Relaxed structures: Pt

In pure Pt, one Pt atom in 27 was replaced by Ag, Cd or Au. All runs used one cell of 27 atoms, in which the atoms and the lattice relaxed.

Ag substituting for Pt in Pt (Fm-3m), 1 in 27, relaxed in PBE (VASP):
{"group": "Fm-3m", "cell": {"a": 11.918}, "sites": [["Ag", "4a", 0, 0, 0], ["Pt", "24e", 0, 0, 0.3328], ["Pt", "32f", 0.1666, 0.1666, 0.3334], ["Pt", "48h", 0, 0.1667, 0.1667]]}

Cd substituting for Pt in Pt (Fm-3m), 1 in 27, relaxed in PBE (VASP):
{"group": "Fm-3m", "cell": {"a": 11.935}, "sites": [["Cd", "4a", 0, 0, 0], ["Pt", "24e", 0, 0, 0.3329], ["Pt", "32f", 0.1667, 0.1667, 0.3333], ["Pt", "48h", 0, 0.167, 0.167]]}
